Computed properties of V6Mo5In (Immm)

This crystal was built from V6Cr5Al (Immm) by replacing Al by In, then replacing Cr by Mo.

How was it computed?
r2SCAN: meta-GGA DFT (our DFT code), gave the structure
HSE06: hybrid DFT (our DFT code), relaxed for itself
PBEsol: plane-wave DFT (our DFT code), relaxed for itself

Computing times, on virtual CPUs of a shared AMD EPYC server
Method | k-points | One run
r2SCAN (our DFT code) | 8×8×8 | 1.9 min on 1 CPU
r2SCAN (VASP) | 8×8×8 | not given
PBEsol (our DFT code) | 8×8×8 | 92 s on 1 CPU
r2SCAN+rVV10 (our DFT code) | 8×8×8 | 44 s on 2 CPUs
HSE12s (our DFT code) | 8×8×8 | 64 s on 16 CPUs
HSE06 (our DFT code) | 8×8×8 | 67 s on 16 CPUs
One run is the wall time to compute the 12-atom cell from scratch, at fixed geometry with those k-points, plus any analysis of its bands, orbitals and charges, which differs between methods.

HSE06 tends to make a metal's bands too wide and its moments too large, so a GGA is often nearer to measurement. The density of states is a broadened average over interpolated bands, and can be 20% or more from the value at the Fermi level itself.

Where are the atoms?
The crystal is orthorhombic (Immm). Its primitive cell in fractional coordinates:
a, b, c = 4.349, 6.2, 7.56 Å; α, β, γ = 114.21°, 106.72°, 90°
In 0.5 0.5 0
V 0 0.2281 0
V 0 0.7719 0
V 0.6724 0.9307 0.3448
V 0.3276 0.0693 0.6552
V 0.6724 0.4141 0.3448
V 0.3276 0.5859 0.6552
Mo 0.5 0 0
Mo 0.8312 0.8312 0.6625
Mo 0.1688 0.1688 0.3375
Mo 0.1613 0.6613 0.3225
Mo 0.8387 0.3387 0.6775

What does the calculation predict?
Formation energy (eV/atom): r2SCAN gives −0.082, HSE06 gives −0.093, PBEsol gives −0.065
Volume per atom (Å³): r2SCAN gives 14.70, HSE06 gives 14.49, PBEsol gives 14.39
Bulk modulus (GPa): PBEsol gives 221
Density of states within 0.4 eV of E_F (states/eV per atom): r2SCAN gives 0.77, HSE06 gives 0.59, PBEsol gives 0.80
Shear modulus (GPa): PBEsol gives 73

It has no band gap in r2SCAN, and the states at the Fermi level are mainly V d and Mo d. It has none in HSE12s or HSE06 either. The machine-learned potential SevenNet-l3i5 disagrees on the shear modulus, giving 42 GPa.

What is known of its stability?
At 0 K, PBEsol finds no imaginary vibration at the zone centre.